Relaxed structures: Rb2OsF2Br4

In Rb2OsF2Br4, one F atom in 8 was replaced by O or S. All runs used one cell of 36 atoms, in which the atoms and the lattice relaxed.

Rb2OsF2Br4 (C2/m), spin-polarized, relaxed in HSE06:
{"group": "C2/m", "cell": {"a": 12.117, "b": 7.664, "c": 7.494, "beta": 126.42}, "sites": [["Br", "8j", 0.033, 0.231, 0.2636], ["F", "4i", 0.1905, 0, 0.1282], ["Os", "2a", 0, 0, 0], ["Rb", "4i", 0.2491, 0.5, 0.201]]}

O substituting for F in Rb2OsF2Br4 (C2/m), 1 in 8, spin-polarized, relaxed in HSE06:
36
Lattice="-4.5435 -7.6628 5.9567 -4.5435 7.6628 5.9567 -3.4059 0 -11.6123" pbc="T T T"
Rb -3.46 0 -7.507
Br -6.601 -1.775 -6.873
Br -6.601 1.775 -6.873
Os -7.802 0 -5.555
O -6.678 0 -4.27
Rb -6.193 -3.856 -3.965
Rb -6.193 3.856 -3.965
Rb -8.046 0 -1.511
F -1.244 0 -1.465
F -7.491 -3.842 -1.3
F -7.491 3.842 -1.3
Br -4.944 -5.599 -1.033
Br -4.961 -2.057 -1.041
Br -4.961 2.057 -1.041
Br -4.944 5.599 -1.033
Br -11.199 -1.773 -0.903
Br -11.199 1.773 -0.903
Os -0.015 0 -0.015
Os -6.261 -3.831 0.151
Os -6.261 3.831 0.151
Br -1.322 -1.77 1.175
Br -1.322 1.77 1.175
Br -7.563 -5.604 1.345
Br -7.579 -2.064 1.338
Br -7.579 2.064 1.338
Br -7.563 5.604 1.345
F -5.03 -3.821 1.601
F -5.03 3.821 1.601
F -11.273 0 1.736
Rb -4.53 0 1.892
Rb -6.316 -3.805 4.262
Rb -6.316 3.805 4.262
F -5.679 0 4.572
Br -5.828 -1.765 7.142
Br -5.828 1.765 7.142
Rb -9.027 0 7.791

O substituting for F in Rb2OsF2Br4 (C2/m), 1 in 8, spin-polarized, relaxed in PBEsol:
36
Lattice="-4.3992 -7.4551 5.8762 -4.3992 7.4551 5.8762 -3.2426 0 -11.4132" pbc="T T T"
Rb -3.3 0 -7.394
Br -6.319 -1.771 -6.756
Br -6.319 1.771 -6.756
Os -7.495 0 -5.432
Br -2.928 -1.964 -4.512
Br -2.928 1.964 -4.512
O -6.345 0 -4.139
Rb -5.967 -3.732 -3.865
Rb -5.967 3.732 -3.865
Rb -7.721 0 -1.485
F -1.269 0 -1.454
F -7.294 -3.731 -1.271
F -7.294 3.731 -1.271
Br -4.745 -1.967 -1.022
Br -4.745 1.967 -1.022
Br -10.761 -1.761 -0.871
Br -10.761 1.761 -0.871
Os -0.012 0 -0.014
Os -6.036 -3.729 0.169
Os -6.036 3.729 0.169
Br -1.304 -1.757 1.183
Br -1.304 1.757 1.183
Br -7.333 -1.973 1.366
Br -7.333 1.973 1.366
F -4.777 -3.729 1.609
F -4.777 3.729 1.609
F -10.791 0 1.763
Rb -4.375 0 1.884
Rb -6.093 -3.71 4.197
Rb -6.093 3.71 4.197
F -5.556 0 4.508
Br -9.139 -1.971 4.849
Br -9.139 1.971 4.849
Br -5.67 -1.761 7.064
Br -5.67 1.761 7.064
Rb -8.739 0 7.709

O substituting for F in Rb2OsF2Br4 (C2/m), 1 in 8, spin-polarized, relaxed in r2SCAN:
36
Lattice="-4.4423 -7.5096 5.9397 -4.4423 7.5096 5.9397 -3.2664 0 -11.5306" pbc="T T T"
Rb -3.322 0 -7.473
Br -6.373 -1.781 -6.829
Br -6.373 1.781 -6.829
Os -7.558 0 -5.488
Br -2.944 -1.979 -4.551
Br -2.944 1.979 -4.551
O -6.402 0 -4.21
Rb -6.024 -3.777 -3.895
Rb -6.024 3.777 -3.895
Rb -7.796 0 -1.499
F -1.275 0 -1.453
F -7.349 -3.763 -1.265
F -7.349 3.763 -1.265
Br -4.795 -1.98 -1.038
Br -4.795 1.98 -1.038
Br -10.868 -1.776 -0.877
Br -10.868 1.776 -0.877
Os -0.017 0 -0.015
Os -6.09 -3.756 0.174
Os -6.09 3.756 0.174
Br -1.316 -1.773 1.198
Br -1.316 1.773 1.198
Br -7.396 -1.983 1.384
Br -7.396 1.983 1.384
F -4.83 -3.749 1.613
F -4.83 3.749 1.613
F -10.905 0 1.771
Rb -4.422 0 1.912
Rb -6.144 -3.729 4.239
Rb -6.144 3.729 4.239
F -5.604 0 4.574
Br -9.226 -1.982 4.906
Br -9.226 1.982 4.906
Br -5.717 -1.769 7.15
Br -5.717 1.769 7.15
Rb -8.828 0 7.802

S substituting for F in Rb2OsF2Br4 (C2/m), 1 in 8, spin-polarized, relaxed in HSE06:
36
Lattice="-4.5812 -7.674 6.0018 -4.5812 7.674 6.0018 -3.3399 0 -11.6297" pbc="T T T"
Rb -3.461 0 -7.56
Br -6.603 -1.817 -6.925
Br -6.603 1.817 -6.925
Os -7.661 0 -5.507
S -6.068 0 -4.157
Rb -6.188 -3.848 -3.953
Rb -6.188 3.848 -3.953
F -1.283 0 -1.494
F -7.52 -3.859 -1.261
Rb -8.23 0 -1.333
F -7.52 3.859 -1.261
Br -4.959 -5.597 -1.003
Br -5.008 -2.054 -0.997
Br -5.008 2.054 -0.997
Br -4.959 5.597 -1.003
Br -11.258 -1.781 -0.858
Br -11.258 1.781 -0.858
Os -0.059 0 -0.043
Os -6.29 -3.844 0.188
Os -6.29 3.844 0.188
Br -1.36 -1.768 1.15
Br -1.36 1.768 1.15
Br -7.578 -5.63 1.377
Br -7.619 -2.095 1.394
Br -7.619 2.095 1.394
Br -7.578 5.63 1.377
F -5.06 -3.832 1.638
F -5.06 3.832 1.638
F -11.318 0 1.775
Rb -4.579 0 1.953
Rb -6.35 -3.762 4.319
Rb -6.35 3.762 4.319
F -5.651 0 4.652
Br -5.742 -1.753 7.226
Br -5.742 1.753 7.226
Rb -9.078 0 7.851

S substituting for F in Rb2OsF2Br4 (C2/m), 1 in 8, spin-polarized, relaxed in PBEsol:
36
Lattice="-4.4168 -7.4735 5.9101 -4.4168 7.4735 5.9101 -3.1592 0 -11.406" pbc="T T T"
Rb -3.282 0 -7.414
Br -6.222 -1.795 -6.791
Br -6.222 1.795 -6.791
Os -7.255 0 -5.364
Br -2.916 -1.958 -4.504
Br -2.916 1.958 -4.504
S -5.668 0 -3.967
Rb -5.943 -3.773 -3.851
Rb -5.943 3.773 -3.851
F -1.313 0 -1.498
Rb -7.82 0 -1.337
F -7.321 -3.764 -1.227
F -7.321 3.764 -1.227
Br -4.749 -5.494 -0.987
Br -4.793 -1.978 -1.006
Br -4.793 1.978 -1.006
Br -4.749 5.494 -0.987
Br -10.771 -1.771 -0.829
Br -10.771 1.771 -0.829
Os -0.068 0 -0.053
Os -6.06 -3.744 0.205
Os -6.06 3.744 0.205
Br -1.358 -1.756 1.144
Br -1.358 1.756 1.144
Br -7.351 -1.994 1.42
Br -7.351 1.994 1.42
F -4.796 -3.73 1.64
F -4.796 3.73 1.64
F -10.796 0 1.8
Rb -4.408 0 1.947
Rb -6.099 -3.644 4.259
Rb -6.099 3.644 4.259
F -5.491 0 4.612
Br -5.528 -1.736 7.151
Br -5.528 1.736 7.151
Rb -8.708 0 7.748

S substituting for F in Rb2OsF2Br4 (C2/m), 1 in 8, spin-polarized, relaxed in r2SCAN:
36
Lattice="-4.473 -7.5253 5.9736 -4.473 7.5253 5.9736 -3.2261 0 -11.5484" pbc="T T T"
Rb -3.341 0 -7.508
Br -6.387 -1.818 -6.878
Br -6.387 1.818 -6.878
Os -7.457 0 -5.452
Br -2.93 -1.977 -4.563
Br -2.93 1.977 -4.563
S -5.858 0 -4.078
Rb -6.027 -3.777 -3.896
Rb -6.027 3.777 -3.896
F -1.311 0 -1.478
Rb -7.957 0 -1.348
F -7.378 -3.775 -1.238
F -7.378 3.775 -1.238
Br -4.807 -5.528 -1.016
Br -4.84 -1.977 -1.011
Br -4.84 1.977 -1.011
Br -4.807 5.528 -1.016
Br -10.937 -1.785 -0.849
Br -10.937 1.785 -0.849
Os -0.06 0 -0.037
Os -6.119 -3.764 0.198
Os -6.119 3.764 0.198
Br -1.352 -1.772 1.178
Br -1.352 1.772 1.178
Br -7.432 -2.007 1.426
Br -7.432 2.007 1.426
F -4.86 -3.757 1.636
F -4.86 3.757 1.636
F -10.963 0 1.795
Rb -4.463 0 1.957
Rb -6.185 -3.7 4.283
Rb -6.185 3.7 4.283
F -5.576 0 4.623
Br -5.664 -1.755 7.203
Br -5.664 1.755 7.203
Rb -8.854 0 7.837
